Relaxed structures: CsPbCl3

In CsPbCl3, a fraction x of the Cl atoms was replaced by I. Every composition used one cell of 5 atoms with 3 of these sites, and the atoms and the lattice relaxed.

CsPbCl3 (Pm-3m), unstable to distortion according to a learned potential, relaxed in r2SCAN (VASP):
{"group": "Pm-3m", "cell": {"a": 5.674}, "sites": [["Cl", "3c", 0, 0.5, 0.5], ["Cs", "1a", 0, 0, 0], ["Pb", "1b", 0.5, 0.5, 0.5]]}

CsPbCl3 (Pm-3m), unstable to distortion according to a learned potential, relaxed in PBE+D3(BJ) (VASP):
{"group": "Pm-3m", "cell": {"a": 5.658}, "sites": [["Cl", "3c", 0, 0.5, 0.5], ["Cs", "1a", 0, 0, 0], ["Pb", "1b", 0.5, 0.5, 0.5]]}

CsPbICl2 (P4/mmm), unstable to distortion according to a learned potential, relaxed in PBE (Quantum ESPRESSO):
{"group": "P4/mmm", "cell": {"a": 5.747, "c": 6.451}, "sites": [["Cl", "2e", 0, 0.5, 0.5], ["Cs", "1a", 0, 0, 0], ["I", "1c", 0.5, 0.5, 0], ["Pb", "1d", 0.5, 0.5, 0.5]]}

CsPbICl2 (P4/mmm), unstable to distortion according to a learned potential, relaxed in PBE+D3(BJ) (VASP):
{"group": "P4/mmm", "cell": {"a": 5.668, "c": 6.336}, "sites": [["Cl", "2e", 0, 0.5, 0.5], ["Cs", "1a", 0, 0, 0], ["I", "1c", 0.5, 0.5, 0], ["Pb", "1d", 0.5, 0.5, 0.5]]}

CsPbI2Cl (P4/mmm), unstable to distortion according to a learned potential, relaxed in r2SCAN (VASP):
{"group": "P4/mmm", "cell": {"a": 6.386, "c": 5.644}, "sites": [["Cl", "1c", 0.5, 0.5, 0], ["Cs", "1a", 0, 0, 0], ["I", "2e", 0, 0.5, 0.5], ["Pb", "1d", 0.5, 0.5, 0.5]]}

CsPbI2Cl (P4/mmm), unstable to distortion according to a learned potential, relaxed in PBE+D3(BJ) (VASP):
{"group": "P4/mmm", "cell": {"a": 6.339, "c": 5.613}, "sites": [["Cl", "1c", 0.5, 0.5, 0], ["Cs", "1a", 0, 0, 0], ["I", "2e", 0, 0.5, 0.5], ["Pb", "1d", 0.5, 0.5, 0.5]]}

CsPbI3 (Pm-3m), unstable to distortion according to a learned potential, relaxed in PBE+D3(BJ) (VASP):
{"group": "Pm-3m", "cell": {"a": 6.299}, "sites": [["Cs", "1a", 0, 0, 0], ["I", "3c", 0, 0.5, 0.5], ["Pb", "1b", 0.5, 0.5, 0.5]]}
